Relaxed structures: CdZn2O3

Biaxial strain was applied to CdZn2O3 in the (001) plane. Positive strain is tensile. Indices refer to the conventional cell of the ordered crystal (Cm). On the hexagonal axes of the simpler crystal in which Zn and Cd aren't told apart, (001) is of the type {0001}. The atoms and the rest of the lattice relaxed, so that the only stress is the imposed one.

CdZn2O3 (Cm), relaxed in PBEsol (VASP):
{"group": "Cm", "cell": {"a": 17.354, "b": 3.314, "c": 5.833, "beta": 109.1}, "sites": [["Cd", "2a", 0.1677, 0.5, 0.0065], ["Cd", "2a", 0.4964, 0.5, 0.0117], ["O", "2a", 0.0367, 0.5, 0.8437], ["O", "2a", 0.0471, 0, 0.4052], ["O", "2a", 0.212, 0.5, 0.4008], ["O", "2a", 0.216, 0, 0.8607], ["O", "2a", 0.3646, 0.5, 0.8583], ["O", "2a", 0.3745, 0, 0.3662], ["Zn", "2a", 0.1697, 0, 0.5092], ["Zn", "2a", 0.3337, 0.5, 0.4972], ["Zn", "2a", 0.3338, 0, 0.9975], ["Zn", "2a", 0.4979, 0, 0.4931]]}

CdZn2O3 (Cm), +1.2% biaxial strain in the (001) plane, relaxed in PBEsol (VASP):
{"group": "Cm", "cell": {"a": 17.493, "b": 3.354, "c": 5.785, "beta": 108.94}, "sites": [["Cd", "2a", 0.1676, 0.5, 0.3353], ["Cd", "2a", 0.4958, 0.5, 0.9837], ["O", "2a", 0.0372, 0.5, 0.2271], ["O", "2a", 0.0473, 0, 0.6868], ["O", "2a", 0.2119, 0.5, 0.0234], ["O", "2a", 0.2165, 0, 0.5718], ["O", "2a", 0.3647, 0.5, 0.8663], ["O", "2a", 0.3748, 0, 0.3785], ["Zn", "2a", 0.1694, 0, 0.8344], ["Zn", "2a", 0.3331, 0.5, 0.1692], ["Zn", "2a", 0.3337, 0, 0.6693], ["Zn", "2a", 0.4979, 0, 0.5041]]}

CdZn2O3 (Cm), +2.4% biaxial strain in the (001) plane, relaxed in PBEsol (VASP):
{"group": "Cm", "cell": {"a": 17.537, "b": 3.394, "c": 5.736, "beta": 107.85}, "sites": [["Cd", "2a", 0.1674, 0.5, 0.3411], ["Cd", "2a", 0.4952, 0.5, 0.9867], ["O", "2a", 0.0377, 0.5, 0.2245], ["O", "2a", 0.0474, 0, 0.685], ["O", "2a", 0.2118, 0.5, 0.0232], ["O", "2a", 0.217, 0, 0.5716], ["O", "2a", 0.3648, 0.5, 0.8625], ["O", "2a", 0.3752, 0, 0.3748], ["Zn", "2a", 0.1692, 0, 0.8378], ["Zn", "2a", 0.3325, 0.5, 0.1686], ["Zn", "2a", 0.3336, 0, 0.6687], ["Zn", "2a", 0.498, 0, 0.5055]]}

CdZn2O3 (Cm), +3.6% biaxial strain in the (001) plane, relaxed in PBEsol (VASP):
{"group": "Cm", "cell": {"a": 17.585, "b": 3.434, "c": 5.688, "beta": 106.76}, "sites": [["Cd", "2a", 0.1671, 0.5, 0.3462], ["Cd", "2a", 0.4946, 0.5, 0.9899], ["O", "2a", 0.0383, 0.5, 0.222], ["O", "2a", 0.0476, 0, 0.6834], ["O", "2a", 0.2118, 0.5, 0.0228], ["O", "2a", 0.2174, 0, 0.5707], ["O", "2a", 0.365, 0.5, 0.859], ["O", "2a", 0.3756, 0, 0.3716], ["Zn", "2a", 0.169, 0, 0.8408], ["Zn", "2a", 0.3321, 0.5, 0.1682], ["Zn", "2a", 0.3334, 0, 0.6684], ["Zn", "2a", 0.4981, 0, 0.5069]]}

CdZn2O3 (Cm), +3.6% biaxial strain in the (001) plane, other dimensions held, relaxed in PBEsol (VASP):
{"group": "Cm", "cell": {"a": 17.837, "b": 3.434, "c": 5.857, "beta": 108.43}, "sites": [["Cd", "2a", 0.1679, 0.5, 0.3387], ["Cd", "2a", 0.4956, 0.5, 0.9881], ["O", "2a", 0.0381, 0.5, 0.2265], ["O", "2a", 0.0467, 0, 0.6881], ["O", "2a", 0.2116, 0.5, 0.0234], ["O", "2a", 0.2165, 0, 0.5711], ["O", "2a", 0.3651, 0.5, 0.8642], ["O", "2a", 0.3749, 0, 0.3767], ["Zn", "2a", 0.1693, 0, 0.8344], ["Zn", "2a", 0.3325, 0.5, 0.1667], ["Zn", "2a", 0.3331, 0, 0.6683], ["Zn", "2a", 0.4985, 0, 0.5036]]}
